Relaxed structures: Sb2SSeTe

Biaxial strain was applied to Sb2SSeTe in the (100) plane. Positive strain is tensile. Indices refer to the conventional cell of the ordered crystal (C2/m). On the hexagonal axes of the simpler crystal in which Se and Te aren't told apart, (100) is of the type {0001}. The atoms and the rest of the lattice relaxed, so that the only stress is the imposed one.

Sb2SSeTe (C2/m), relaxed in rev-vdW-DF2 (VASP):
{"group": "C2/m", "cell": {"a": 19.539, "b": 4.091, "c": 7.082, "beta": 95.96}, "sites": [["S", "2a", 0, 0, 0], ["S", "2d", 0, 0.5, 0.5], ["Sb", "4i", 0.0879, 0.5, 0.1871], ["Sb", "4i", 0.0883, 0, 0.6949], ["Se", "4i", 0.1683, 0.5, 0.8841], ["Te", "4i", 0.1809, 0, 0.3807]]}

Sb2SSeTe (C2/m), relaxed in vdW-DF2 (VASP):
{"group": "C2/m", "cell": {"a": 20.684, "b": 4.26, "c": 7.371, "beta": 95.5}, "sites": [["S", "2a", 0, 0, 0], ["S", "2d", 0, 0.5, 0.5], ["Sb", "4i", 0.0871, 0, 0.693], ["Sb", "4i", 0.0883, 0.5, 0.1841], ["Se", "4i", 0.1638, 0.5, 0.8785], ["Te", "4i", 0.1762, 0, 0.3772]]}

Sb2SSeTe (C2/m), relaxed in PBEsol+D3 (SIESTA):
{"group": "C2/m", "cell": {"a": 18.727, "b": 4.063, "c": 7.033, "beta": 96.36}, "sites": [["S", "2a", 0, 0, 0], ["S", "2d", 0, 0.5, 0.5], ["Sb", "4i", 0.0888, 0.5, 0.1886], ["Sb", "4i", 0.0917, 0, 0.6966], ["Se", "4i", 0.1749, 0.5, 0.8893], ["Te", "4i", 0.1859, 0, 0.3813]]}

Sb2SSeTe (C2/m), -1% biaxial strain in the (100) plane, relaxed in rev-vdW-DF2 (VASP):
{"group": "C2/m", "cell": {"a": 19.747, "b": 4.05, "c": 7.011, "beta": 95.76}, "sites": [["S", "2a", 0, 0, 0], ["S", "2d", 0, 0.5, 0.5], ["Sb", "4i", 0.0878, 0.5, 0.1873], ["Sb", "4i", 0.0883, 0, 0.6941], ["Se", "4i", 0.1681, 0.5, 0.8833], ["Te", "4i", 0.1809, 0, 0.3801]]}

Sb2SSeTe (C2/m), -1% biaxial strain in the (100) plane, relaxed in vdW-DF2 (VASP):
{"group": "C2/m", "cell": {"a": 20.91, "b": 4.217, "c": 7.298, "beta": 95.26}, "sites": [["S", "2a", 0, 0, 0], ["S", "2d", 0, 0.5, 0.5], ["Sb", "4i", 0.0869, 0, 0.692], ["Sb", "4i", 0.088, 0.5, 0.1841], ["Se", "4i", 0.1634, 0.5, 0.8773], ["Te", "4i", 0.1759, 0, 0.3764]]}

Sb2SSeTe (C2/m), -1% biaxial strain in the (100) plane, relaxed in r2SCAN+D3(BJ) (VASP):
{"group": "C2/m", "cell": {"a": 19.973, "b": 4.024, "c": 6.959, "beta": 95.52}, "sites": [["S", "2a", 0, 0, 0], ["S", "2d", 0, 0.5, 0.5], ["Sb", "4i", 0.0863, 0, 0.6928], ["Sb", "4i", 0.0869, 0.5, 0.1859], ["Se", "4i", 0.1641, 0.5, 0.8801], ["Te", "4i", 0.1774, 0, 0.3786]]}

Sb2SSeTe (C2/m), -1% biaxial strain in the (100) plane, relaxed in PBEsol+D3 (SIESTA):
{"group": "C2/m", "cell": {"a": 18.93, "b": 4.022, "c": 6.964, "beta": 96.17}, "sites": [["S", "2a", 0, 0, 0], ["S", "2d", 0, 0.5, 0.5], ["Sb", "4i", 0.0887, 0.5, 0.189], ["Sb", "4i", 0.0918, 0, 0.6961], ["Se", "4i", 0.1749, 0.5, 0.8889], ["Te", "4i", 0.186, 0, 0.3808]]}

Sb2SSeTe (C2/m), -2% biaxial strain in the (100) plane, relaxed in rev-vdW-DF2 (VASP):
{"group": "C2/m", "cell": {"a": 19.954, "b": 4.009, "c": 6.94, "beta": 95.57}, "sites": [["S", "2a", 0, 0, 0], ["S", "2d", 0, 0.5, 0.5], ["Sb", "4i", 0.0877, 0.5, 0.1875], ["Sb", "4i", 0.0884, 0, 0.6933], ["Se", "4i", 0.168, 0.5, 0.8826], ["Te", "4i", 0.1808, 0, 0.3794]]}

Sb2SSeTe (C2/m), -2% biaxial strain in the (100) plane, relaxed in vdW-DF2 (VASP):
{"group": "C2/m", "cell": {"a": 21.121, "b": 4.175, "c": 7.224, "beta": 95.03}, "sites": [["S", "2a", 0, 0, 0], ["S", "2d", 0, 0.5, 0.5], ["Sb", "4i", 0.0867, 0, 0.6911], ["Sb", "4i", 0.0878, 0.5, 0.184], ["Se", "4i", 0.1631, 0.5, 0.876], ["Te", "4i", 0.1757, 0, 0.3753]]}

Sb2SSeTe (C2/m), -2% biaxial strain in the (100) plane, relaxed in r2SCAN+D3(BJ) (VASP):
{"group": "C2/m", "cell": {"a": 20.182, "b": 3.983, "c": 6.889, "beta": 95.32}, "sites": [["S", "2a", 0, 0, 0], ["S", "2d", 0, 0.5, 0.5], ["Sb", "4i", 0.0863, 0, 0.692], ["Sb", "4i", 0.0869, 0.5, 0.186], ["Se", "4i", 0.1641, 0.5, 0.8791], ["Te", "4i", 0.1774, 0, 0.378]]}

Sb2SSeTe (C2/m), -2% biaxial strain in the (100) plane, relaxed in PBEsol+D3 (SIESTA):
{"group": "C2/m", "cell": {"a": 19.142, "b": 3.981, "c": 6.893, "beta": 95.95}, "sites": [["S", "2a", 0, 0, 0], ["S", "2d", 0, 0.5, 0.5], ["Sb", "4i", 0.0886, 0.5, 0.1891], ["Sb", "4i", 0.0918, 0, 0.6953], ["Se", "4i", 0.1747, 0.5, 0.8881], ["Te", "4i", 0.1859, 0, 0.38]]}

Sb2SSeTe (C2/m), -3% biaxial strain in the (100) plane, relaxed in rev-vdW-DF2 (VASP):
{"group": "C2/m", "cell": {"a": 20.157, "b": 3.968, "c": 6.869, "beta": 95.37}, "sites": [["S", "2a", 0, 0, 0], ["S", "2d", 0, 0.5, 0.5], ["Sb", "4i", 0.0877, 0.5, 0.1876], ["Sb", "4i", 0.0884, 0, 0.6925], ["Se", "4i", 0.1679, 0.5, 0.8817], ["Te", "4i", 0.1809, 0, 0.3787]]}

Sb2SSeTe (C2/m), -3% biaxial strain in the (100) plane, relaxed in vdW-DF2 (VASP):
{"group": "C2/m", "cell": {"a": 21.327, "b": 4.132, "c": 7.15, "beta": 94.69}, "sites": [["S", "2a", 0, 0, 0], ["S", "2d", 0, 0.5, 0.5], ["Sb", "4i", 0.0865, 0, 0.6895], ["Sb", "4i", 0.0876, 0.5, 0.1835], ["Se", "4i", 0.1627, 0.5, 0.8738], ["Te", "4i", 0.1756, 0, 0.3733]]}

Sb2SSeTe (C2/m), -3% biaxial strain in the (100) plane, relaxed in r2SCAN+D3(BJ) (VASP):
{"group": "C2/m", "cell": {"a": 20.379, "b": 3.942, "c": 6.819, "beta": 95.09}, "sites": [["S", "2a", 0, 0, 0], ["S", "2d", 0, 0.5, 0.5], ["Sb", "4i", 0.0864, 0, 0.691], ["Sb", "4i", 0.087, 0.5, 0.186], ["Se", "4i", 0.164, 0.5, 0.8778], ["Te", "4i", 0.1774, 0, 0.3771]]}

Sb2SSeTe (C2/m), -3% biaxial strain in the (100) plane, relaxed in PBEsol+D3 (SIESTA):
{"group": "C2/m", "cell": {"a": 19.35, "b": 3.941, "c": 6.823, "beta": 95.77}, "sites": [["S", "2a", 0, 0, 0], ["S", "2d", 0, 0.5, 0.5], ["Sb", "4i", 0.0886, 0.5, 0.1893], ["Sb", "4i", 0.0919, 0, 0.6945], ["Se", "4i", 0.1745, 0.5, 0.8875], ["Te", "4i", 0.186, 0, 0.3794]]}

Sb2SSeTe (C2/m), -3% biaxial strain in the (100) plane, other dimensions held, relaxed in rev-vdW-DF2 (VASP):
{"group": "C2/m", "cell": {"a": 19.533, "b": 3.968, "c": 6.869, "beta": 95.78}, "sites": [["S", "2a", 0, 0, 0], ["S", "2d", 0, 0.5, 0.5], ["Sb", "4i", 0.0885, 0.5, 0.1887], ["Sb", "4i", 0.0907, 0, 0.6948], ["Se", "4i", 0.1723, 0.5, 0.8867], ["Te", "4i", 0.1842, 0, 0.3801]]}

Sb2SSeTe (C2/m), -3% biaxial strain in the (100) plane, other dimensions held, relaxed in vdW-DF2 (VASP):
{"group": "C2/m", "cell": {"a": 20.681, "b": 4.132, "c": 7.15, "beta": 95.3}, "sites": [["S", "2a", 0, 0, 0], ["S", "2d", 0, 0.5, 0.5], ["Sb", "4i", 0.0887, 0.5, 0.1858], ["Sb", "4i", 0.0889, 0, 0.6927], ["Se", "4i", 0.1671, 0.5, 0.8801], ["Te", "4i", 0.179, 0, 0.377]]}

Sb2SSeTe (C2/m), -3% biaxial strain in the (100) plane, other dimensions held, relaxed in r2SCAN+D3(BJ) (VASP):
{"group": "C2/m", "cell": {"a": 19.765, "b": 3.942, "c": 6.819, "beta": 95.56}, "sites": [["S", "2a", 0, 0, 0], ["S", "2d", 0, 0.5, 0.5], ["Sb", "4i", 0.0878, 0.5, 0.1875], ["Sb", "4i", 0.0888, 0, 0.6935], ["Se", "4i", 0.1683, 0.5, 0.8831], ["Te", "4i", 0.1809, 0, 0.3792]]}

Sb2SSeTe (C2/m), -3% biaxial strain in the (100) plane, other dimensions held, relaxed in PBEsol+D3 (SIESTA):
{"group": "C2/m", "cell": {"a": 18.72, "b": 3.941, "c": 6.823, "beta": 96.2}, "sites": [["S", "2a", 0, 0, 0], ["S", "2d", 0, 0.5, 0.5], ["Sb", "4i", 0.0889, 0.5, 0.1901], ["Sb", "4i", 0.0937, 0, 0.6975], ["Se", "4i", 0.1787, 0.5, 0.893], ["Te", "4i", 0.1882, 0, 0.3808]]}
